Crystal record: LaP2O4I (P4/mmm)

This crystal was built from LaBi2O4I (P4/mmm) by replacing Bi by Sb, then replacing Sb by P.

Method
Structure relaxed by r2SCAN in our DFT code. Relaxed separately: the hybrid HSE06 (our DFT code), PBEsol (our DFT code) and the machine-learned potential MACE-MPA-0.

Computing times, on virtual CPUs of a shared AMD EPYC server
Method | k-points | One run
r2SCAN (our DFT code) | 9×9×4 | 27 s on 1 CPU
r2SCAN (VASP) | 9×9×4 | not given
PBEsol (our DFT code) | 9×9×4 | 21 s on 1 CPU
r2SCAN+D3(BJ)-ATM (our DFT code) | 9×9×4 | 18 s on 1 CPU
mBEEF (VASP) | 9×9×4 | not given
HSE06 (our DFT code) | 9×9×4 | 40 s on 4 CPUs
MACE-MPA-0 | n/a | under 1 s on 1 CPU
One run is the wall time to compute the 8-atom cell from scratch, at fixed geometry with those k-points, plus any analysis of its bands, orbitals and charges, which differs between methods.

A machine-learned potential finds that this structure, once disturbed, distorts and gains at least 623 meV per atom. The formation energy's elemental references include the I2 molecule and orthorhombic P. HSE06 tends to make a metal's bands too wide and its moments too large, so a GGA is often nearer to measurement. The density of states is a broadened average over interpolated bands, and can be 20% or more from the value at the Fermi level itself.

Properties
Property | Method and value
Formation energy (eV/atom) | r2SCAN gives −1.483, HSE06 gives −1.340, PBEsol gives −1.535, MACE-MPA-0 gives −1.475
Volume per atom (Å³) | r2SCAN gives 15.83, HSE06 gives 15.37, PBEsol gives 15.05, MACE-MPA-0 gives 15.25
Density of states at E_F (states/eV per atom) | r2SCAN gives 0.27, HSE06 gives 0.19, PBEsol gives 0.22
Highest phonon at Γ (cm⁻¹) | r2SCAN gives 500, HSE06 gives 532, PBEsol gives 488, MACE-MPA-0 gives 445

It has no band gap in r2SCAN, and the states at the Fermi level are mainly I p and P p. It has none in HSE06 either. mBEEF in the program VASP disagrees on the volume per atom, giving 17.59 Å³.

Stability
At 0 K, r2SCAN finds it unstable, with imaginary vibration at the zone centre (down to 525i cm⁻¹).

Structure
The crystal is tetragonal (P4/mmm). Its primitive cell in POSCAR format:
LaP2O4I
1.0
3.6396 0 0
0 3.6396 0
0 0 9.5601
O I La P
4 1 1 2
Direct
0 0.5 0.1713
0 0.5 0.8287
0.5 0 0.1713
0.5 0 0.8287
0 0 0.5
0 0 0
0.5 0.5 0.2471
0.5 0.5 0.7529